Relaxed structures: Cd3ZnS4

One point defect at a time was put into Cd3ZnS4: S vacancy (next to 2 Cd and 2 Zn); Zn-on-Cd antisite (site 1 of 2); Zn interstitial. The perfect cell has 32 atoms. Its lattice was held, and the atoms relaxed.

Cd3ZnS4 (Amm2), relaxed in HSE06:
{"group": "Amm2", "cell": {"a": 4.071, "b": 8.166, "c": 11.567}, "sites": [["Cd", "2b", 0.5, 0, 0.9987], ["Cd", "4d", 0, 0.2476, 0.75], ["S", "2a", 0, 0, 0.1254], ["S", "2a", 0, 0, 0.6136], ["S", "4e", 0.5, 0.2379, 0.3813], ["Zn", "2b", 0.5, 0, 0.4998]]}

A neutral S vacancy (next to 2 Cd and 2 Zn) in Cd3ZnS4 (Amm2), 32-atom cell, relaxed in HSE06:
{"group": "Imm2", "cell": {"a": 8.166, "b": 16.284, "c": 11.567}, "sites": [["Cd", "4c", 0.1799, 0, 0.2673], ["Cd", "4c", 0.2479, 0, 0.7485], ["Cd", "4d", 0, 0.1253, 0.0043], ["Cd", "4d", 0, 0.3798, 0.9831], ["Cd", "8e", 0.2471, 0.2479, 0.2471], ["S", "2a", 0, 0, 0.8744], ["S", "2b", 0, 0.5, 0.3819], ["S", "2b", 0, 0.5, 0.8526], ["S", "4d", 0, 0.2475, 0.8711], ["S", "4d", 0, 0.2583, 0.3848], ["S", "8e", 0.2396, 0.3783, 0.6217], ["S", "8e", 0.2425, 0.1251, 0.6136], ["Zn", "4d", 0, 0.1549, 0.5211], ["Zn", "4d", 0, 0.3823, 0.5071]]}

A neutral S vacancy (next to 2 Cd and 2 Zn) in Cd3ZnS4 (Amm2), 32-atom cell, relaxed in PBEsol:
{"group": "Imm2", "cell": {"a": 8.077, "b": 16.09, "c": 11.443}, "sites": [["Cd", "4c", 0.1787, 0, 0.2703], ["Cd", "4c", 0.2484, 0, 0.7485], ["Cd", "4d", 0, 0.1251, 0.0061], ["Cd", "4d", 0, 0.38, 0.982], ["Cd", "8e", 0.2469, 0.2486, 0.2463], ["S", "2a", 0, 0, 0.8749], ["S", "2b", 0, 0.5, 0.3829], ["S", "2b", 0, 0.5, 0.8495], ["S", "4d", 0, 0.2467, 0.8711], ["S", "4d", 0, 0.2594, 0.3849], ["S", "8e", 0.2388, 0.3794, 0.6232], ["S", "8e", 0.2426, 0.1247, 0.6121], ["Zn", "4d", 0, 0.1541, 0.519], ["Zn", "4d", 0, 0.3822, 0.5076]]}

A neutral S vacancy (next to 2 Cd and 2 Zn) in Cd3ZnS4 (Amm2), 32-atom cell, relaxed in r2SCAN:
{"group": "Imm2", "cell": {"a": 8.147, "b": 16.219, "c": 11.546}, "sites": [["Cd", "4c", 0.1779, 0, 0.2699], ["Cd", "4c", 0.2484, 0, 0.7483], ["Cd", "4d", 0, 0.125, 0.0055], ["Cd", "4d", 0, 0.3799, 0.9821], ["Cd", "8e", 0.2466, 0.2481, 0.2466], ["S", "2a", 0, 0, 0.8743], ["S", "2b", 0, 0.5, 0.3829], ["S", "2b", 0, 0.5, 0.8505], ["S", "4d", 0, 0.2468, 0.8709], ["S", "4d", 0, 0.2592, 0.3857], ["S", "8e", 0.2384, 0.3791, 0.6221], ["S", "8e", 0.2417, 0.125, 0.612], ["Zn", "4d", 0, 0.1556, 0.5208], ["Zn", "4d", 0, 0.3826, 0.5077]]}

A neutral Zn-on-Cd antisite (site 1 of 2) in Cd3ZnS4 (Amm2), 32-atom cell, relaxed in HSE06:
32
Lattice="0 -8.1658 0 8.1419 -4.0829 5.7835 -8.1419 4.0829 5.7835" pbc="T T T"
S 0 -4.191 1.416
S 0 -8.066 1.548
Cd -4.074 -6.106 2.896
Zn 0 -6.129 2.89
Cd 4.074 -6.106 2.896
Cd 0 -2.066 2.878
S -1.928 -6.218 4.3
S 1.928 -6.218 4.3
S 6.114 -10.111 4.425
S -6.114 -1.945 4.425
S -2.041 -1.94 4.391
S 2.041 -1.94 4.391
S 6.11 -6.22 4.455
S -6.11 1.946 4.455
Zn 2.009 -8.146 5.738
Cd -2.011 -4.104 5.72
Cd 2.011 -4.104 5.72
Zn -2.009 0.02 5.738
Zn 6.116 -8.186 5.823
Cd -6.124 -4.067 5.819
Cd 6.124 -4.067 5.819
Zn -6.116 -0.02 5.823
S 0 -8.162 7.093
S 4.041 -8.16 7.085
S -4.041 0.006 7.085
S -4.035 -4.083 7.219
S 0 -4.076 7.23
S 4.035 -4.083 7.219
Cd 0 -6.137 8.675
Cd 4.053 -6.141 8.671
Cd 0 -2.02 8.69
Cd -4.053 2.025 8.671

A neutral Zn-on-Cd antisite (site 1 of 2) in Cd3ZnS4 (Amm2), 32-atom cell, relaxed in PBEsol:
32
Lattice="0 -8.0767 0 8.0452 -4.0384 5.7217 -8.0452 4.0384 5.7217" pbc="T T T"
S 0 -4.154 1.4
S 0 -7.974 1.539
Cd 0 -2.05 2.843
Zn 0 -6.059 2.859
Cd -4.03 -6.033 2.868
Cd 4.03 -6.033 2.868
S -1.9 -6.156 4.251
S 1.9 -6.156 4.251
S -2.017 -1.911 4.348
S 2.017 -1.911 4.348
S 6.042 -9.995 4.384
S 6.039 -6.16 4.416
S -6.042 -1.918 4.384
S -6.039 1.917 4.416
Cd -1.986 -4.061 5.65
Cd 1.986 -4.061 5.65
Zn 1.985 -8.053 5.676
Zn -1.985 0.024 5.676
Zn 6.046 -8.099 5.768
Cd -6.053 -4.023 5.756
Cd 6.053 -4.023 5.756
Zn -6.046 -0.022 5.768
S 0 -8.072 7.006
S 3.991 -8.071 7
S -3.991 0.005 7
S -3.984 -4.037 7.143
S 3.984 -4.037 7.143
S 0 -4.03 7.154
Cd 0 -6.076 8.581
Cd 4.004 -6.08 8.577
Cd 0 -1.991 8.597
Cd -4.004 1.997 8.577

A neutral Zn-on-Cd antisite (site 1 of 2) in Cd3ZnS4 (Amm2), 32-atom cell, relaxed in r2SCAN:
32
Lattice="0 -8.1465 0 8.1096 -4.0733 5.773 -8.1096 4.0733 5.773" pbc="T T T"
S 0 -4.194 1.414
S 0 -8.04 1.555
Cd -4.063 -6.087 2.893
Zn 0 -6.116 2.885
Cd 4.063 -6.087 2.893
Cd 0 -2.067 2.867
S -1.912 -6.212 4.289
S 1.912 -6.212 4.289
S 6.091 -10.078 4.426
S -6.091 -1.932 4.426
S -2.033 -1.924 4.388
S 2.033 -1.924 4.388
S 6.088 -6.216 4.461
S -6.088 1.931 4.461
Zn 1.999 -8.123 5.723
Cd -2.001 -4.096 5.698
Cd 2.001 -4.096 5.698
Zn -1.999 0.023 5.723
Zn 6.094 -8.171 5.819
Cd -6.101 -4.057 5.81
Cd 6.101 -4.057 5.81
Zn -6.094 -0.024 5.819
S 0 -8.141 7.066
S 4.021 -8.14 7.059
S -4.021 0.006 7.059
S -4.014 -4.072 7.207
S 0 -4.064 7.218
S 4.014 -4.072 7.207
Cd 0 -6.126 8.658
Cd 4.035 -6.131 8.654
Cd 0 -2.009 8.674
Cd -4.035 2.016 8.654

A neutral Zn interstitial in Cd3ZnS4 (Amm2), 32-atom cell, relaxed in HSE06:
{"group": "Imm2", "cell": {"a": 8.166, "b": 16.284, "c": 11.567}, "sites": [["Cd", "2a", 0, 0, 0.0024], ["Cd", "2b", 0, 0.5, 0.9993], ["Cd", "4d", 0, 0.2516, 0.0013], ["Cd", "8e", 0.2488, 0.3756, 0.252], ["Cd", "8e", 0.2495, 0.1266, 0.2471], ["S", "4c", 0.2259, 0, 0.6094], ["S", "4c", 0.2384, 0.5, 0.6192], ["S", "4d", 0, 0.1251, 0.8767], ["S", "4d", 0, 0.1253, 0.3791], ["S", "4d", 0, 0.3663, 0.3981], ["S", "4d", 0, 0.3751, 0.8727], ["S", "8e", 0.2398, 0.2469, 0.62], ["Zn", "2a", 0, 0, 0.4845], ["Zn", "2b", 0, 0.5, 0.2558], ["Zn", "2b", 0, 0.5, 0.5051], ["Zn", "4d", 0, 0.242, 0.505]]}

A neutral Zn interstitial in Cd3ZnS4 (Amm2), 32-atom cell, relaxed in PBEsol:
{"group": "Imm2", "cell": {"a": 8.077, "b": 16.09, "c": 11.443}, "sites": [["Cd", "2a", 0, 0, 0.0032], ["Cd", "2b", 0, 0.5, 0.0015], ["Cd", "4d", 0, 0.2515, 0.0015], ["Cd", "8e", 0.2468, 0.3762, 0.2527], ["Cd", "8e", 0.2498, 0.1265, 0.2466], ["S", "4c", 0.2246, 0, 0.6096], ["S", "4c", 0.2367, 0.5, 0.6181], ["S", "4d", 0, 0.1251, 0.8764], ["S", "4d", 0, 0.1252, 0.3792], ["S", "4d", 0, 0.3659, 0.3991], ["S", "4d", 0, 0.3755, 0.873], ["S", "8e", 0.2391, 0.2465, 0.6198], ["Zn", "2a", 0, 0, 0.4832], ["Zn", "2b", 0, 0.5, 0.2555], ["Zn", "2b", 0, 0.5, 0.5019], ["Zn", "4d", 0, 0.2411, 0.5054]]}

A neutral Zn interstitial in Cd3ZnS4 (Amm2), 32-atom cell, relaxed in r2SCAN:
{"group": "Imm2", "cell": {"a": 8.147, "b": 16.219, "c": 11.546}, "sites": [["Cd", "2a", 0, 0, 0.0031], ["Cd", "2b", 0, 0.5, 0.0013], ["Cd", "4d", 0, 0.2514, 0.0013], ["Cd", "8e", 0.247, 0.3766, 0.2522], ["Cd", "8e", 0.2496, 0.1268, 0.2469], ["S", "4c", 0.2238, 0, 0.6081], ["S", "4c", 0.237, 0.5, 0.6185], ["S", "4d", 0, 0.1249, 0.876], ["S", "4d", 0, 0.1255, 0.3796], ["S", "4d", 0, 0.3662, 0.3998], ["S", "4d", 0, 0.3753, 0.8728], ["S", "8e", 0.2389, 0.2464, 0.6195], ["Zn", "2a", 0, 0, 0.4831], ["Zn", "2b", 0, 0.5, 0.2564], ["Zn", "2b", 0, 0.5, 0.5044], ["Zn", "4d", 0, 0.2415, 0.5056]]}
